Relaxed structures: Nb3Rh

In Nb3Rh, one Nb atom in 24 was replaced by Li, Co or Pd. All runs used one cell of 32 atoms, in which the atoms and the lattice relaxed.

Li substituting for Nb in Nb3Rh (Pm-3n), 1 in 24, relaxed in r2SCAN:
{"group": "I-4m2", "cell": {"a": 10.261, "c": 10.276}, "sites": [["Li", "2a", 0, 0, 0], ["Nb", "2b", 0, 0, 0.5], ["Nb", "2c", 0, 0.5, 0.25], ["Nb", "2d", 0, 0.5, 0.75], ["Nb", "4e", 0, 0, 0.2516], ["Nb", "4f", 0, 0.5, 0.5001], ["Nb", "16j", 0.1241, 0.2469, 0.1232], ["Nb", "16j", 0.126, 0.2491, 0.6235], ["Rh", "8i", 0, 0.2502, 0.8723], ["Rh", "8i", 0, 0.2513, 0.3744]]}

Li substituting for Nb in Nb3Rh (Pm-3n), 1 in 24, relaxed in PBEsol:
{"group": "I-4m2", "cell": {"a": 10.186, "c": 10.191}, "sites": [["Li", "2a", 0, 0, 0], ["Nb", "2b", 0, 0, 0.5], ["Nb", "2c", 0, 0.5, 0.25], ["Nb", "2d", 0, 0.5, 0.75], ["Nb", "4e", 0, 0, 0.2512], ["Nb", "4f", 0, 0.5, 0.5], ["Nb", "16j", 0.1243, 0.2469, 0.1232], ["Nb", "16j", 0.1259, 0.2489, 0.6236], ["Rh", "8i", 0, 0.2505, 0.8727], ["Rh", "8i", 0, 0.2513, 0.3743]]}

Li substituting for Nb in Nb3Rh (Pm-3n), 1 in 24, relaxed in r2SCAN+rVV10:
{"group": "I-4m2", "cell": {"a": 10.235, "c": 10.247}, "sites": [["Li", "2a", 0, 0, 0], ["Nb", "2b", 0, 0, 0.5], ["Nb", "2c", 0, 0.5, 0.25], ["Nb", "2d", 0, 0.5, 0.75], ["Nb", "4e", 0, 0, 0.2512], ["Nb", "4f", 0, 0.5, 0.5001], ["Nb", "16j", 0.1241, 0.2468, 0.1232], ["Nb", "16j", 0.126, 0.249, 0.6235], ["Rh", "8i", 0, 0.2502, 0.8724], ["Rh", "8i", 0, 0.2514, 0.3743]]}

Li substituting for Nb in Nb3Rh (Pm-3n), 1 in 24, relaxed in HSE06:
{"group": "I-4m2", "cell": {"a": 10.213, "c": 10.236}, "sites": [["Li", "2a", 0, 0, 0], ["Nb", "2b", 0, 0, 0.5], ["Nb", "2c", 0, 0.5, 0.25], ["Nb", "2d", 0, 0.5, 0.75], ["Nb", "4e", 0, 0, 0.2522], ["Nb", "4f", 0, 0.5, 0.5], ["Nb", "16j", 0.1238, 0.2466, 0.123], ["Nb", "16j", 0.1263, 0.2492, 0.6235], ["Rh", "8i", 0, 0.2506, 0.8716], ["Rh", "8i", 0, 0.2513, 0.3747]]}

Co substituting for Nb in Nb3Rh (Pm-3n), 1 in 24, relaxed in r2SCAN:
{"group": "I-4m2", "cell": {"a": 10.252, "c": 10.228}, "sites": [["Co", "2a", 0, 0, 0], ["Nb", "2b", 0, 0, 0.5], ["Nb", "2c", 0, 0.5, 0.25], ["Nb", "2d", 0, 0.5, 0.75], ["Nb", "4e", 0, 0, 0.2395], ["Nb", "4f", 0, 0.5, 0.0008], ["Nb", "16j", 0.1248, 0.2458, 0.1233], ["Nb", "16j", 0.1255, 0.2482, 0.6233], ["Rh", "8i", 0, 0.2496, 0.3729], ["Rh", "8i", 0, 0.2501, 0.873]]}

Co substituting for Nb in Nb3Rh (Pm-3n), 1 in 24, relaxed in PBEsol:
{"group": "I-4m2", "cell": {"a": 10.174, "c": 10.149}, "sites": [["Co", "2a", 0, 0, 0], ["Nb", "2b", 0, 0, 0.5], ["Nb", "2c", 0, 0.5, 0.25], ["Nb", "2d", 0, 0.5, 0.75], ["Nb", "4e", 0, 0, 0.2398], ["Nb", "4f", 0, 0.5, 0.0007], ["Nb", "16j", 0.1248, 0.2457, 0.1233], ["Nb", "16j", 0.1253, 0.2481, 0.6235], ["Rh", "8i", 0, 0.2499, 0.3732], ["Rh", "8i", 0, 0.2505, 0.8734]]}

Co substituting for Nb in Nb3Rh (Pm-3n), 1 in 24, relaxed in r2SCAN+rVV10:
{"group": "I-4m2", "cell": {"a": 10.225, "c": 10.201}, "sites": [["Co", "2a", 0, 0, 0], ["Nb", "2b", 0, 0, 0.5], ["Nb", "2c", 0, 0.5, 0.25], ["Nb", "2d", 0, 0.5, 0.75], ["Nb", "4e", 0, 0, 0.2395], ["Nb", "4f", 0, 0.5, 0.0008], ["Nb", "16j", 0.1248, 0.2458, 0.1233], ["Nb", "16j", 0.1254, 0.2482, 0.6233], ["Rh", "8i", 0, 0.2496, 0.3729], ["Rh", "8i", 0, 0.2501, 0.8731]]}

Co substituting for Nb in Nb3Rh (Pm-3n), 1 in 24, relaxed in HSE06:
{"group": "I-4m2", "cell": {"a": 10.211, "c": 10.18}, "sites": [["Co", "2a", 0, 0, 0], ["Nb", "2b", 0, 0, 0.5], ["Nb", "2c", 0, 0.5, 0.25], ["Nb", "2d", 0, 0.5, 0.75], ["Nb", "4e", 0, 0, 0.2398], ["Nb", "4f", 0, 0.5, 0.0009], ["Nb", "16j", 0.1249, 0.2458, 0.1233], ["Nb", "16j", 0.1256, 0.2481, 0.6229], ["Rh", "8i", 0, 0.2494, 0.3722], ["Rh", "8i", 0, 0.2506, 0.8724]]}

Pd substituting for Nb in Nb3Rh (Pm-3n), 1 in 24, relaxed in r2SCAN:
{"group": "I-4m2", "cell": {"a": 10.257, "c": 10.296}, "sites": [["Nb", "2b", 0, 0, 0.5], ["Nb", "2c", 0, 0.5, 0.25], ["Nb", "2d", 0, 0.5, 0.75], ["Nb", "4e", 0, 0, 0.2517], ["Nb", "4f", 0, 0.5, 0.0005], ["Nb", "16j", 0.1248, 0.2469, 0.1236], ["Nb", "16j", 0.1259, 0.249, 0.6227], ["Pd", "2a", 0, 0, 0], ["Rh", "8i", 0, 0.2499, 0.3735], ["Rh", "8i", 0, 0.2527, 0.8708]]}

Pd substituting for Nb in Nb3Rh (Pm-3n), 1 in 24, relaxed in PBEsol:
{"group": "I-4m2", "cell": {"a": 10.178, "c": 10.217}, "sites": [["Nb", "2b", 0, 0, 0.5], ["Nb", "2c", 0, 0.5, 0.25], ["Nb", "2d", 0, 0.5, 0.75], ["Nb", "4e", 0, 0, 0.2517], ["Nb", "4f", 0, 0.5, 0.0004], ["Nb", "16j", 0.1249, 0.2466, 0.1237], ["Nb", "16j", 0.1257, 0.2489, 0.6228], ["Pd", "2a", 0, 0, 0], ["Rh", "8i", 0, 0.2503, 0.3738], ["Rh", "8i", 0, 0.2531, 0.8713]]}

Pd substituting for Nb in Nb3Rh (Pm-3n), 1 in 24, relaxed in r2SCAN+rVV10:
{"group": "I-4m2", "cell": {"a": 10.229, "c": 10.268}, "sites": [["Nb", "2b", 0, 0, 0.5], ["Nb", "2c", 0, 0.5, 0.25], ["Nb", "2d", 0, 0.5, 0.75], ["Nb", "4e", 0, 0, 0.2515], ["Nb", "4f", 0, 0.5, 0.0005], ["Nb", "16j", 0.1248, 0.2468, 0.1236], ["Nb", "16j", 0.1258, 0.249, 0.6227], ["Pd", "2a", 0, 0, 0], ["Rh", "8i", 0, 0.2499, 0.3734], ["Rh", "8i", 0, 0.2526, 0.8709]]}

Pd substituting for Nb in Nb3Rh (Pm-3n), 1 in 24, relaxed in HSE06:
{"group": "I-4m2", "cell": {"a": 10.212, "c": 10.253}, "sites": [["Nb", "2b", 0, 0, 0.5], ["Nb", "2c", 0, 0.5, 0.25], ["Nb", "2d", 0, 0.5, 0.75], ["Nb", "4e", 0, 0, 0.2518], ["Nb", "4f", 0, 0.5, 0.0007], ["Nb", "16j", 0.1249, 0.2471, 0.1234], ["Nb", "16j", 0.126, 0.2489, 0.6227], ["Pd", "2a", 0, 0, 0], ["Rh", "8i", 0, 0.2495, 0.3731], ["Rh", "8i", 0, 0.2526, 0.8703]]}
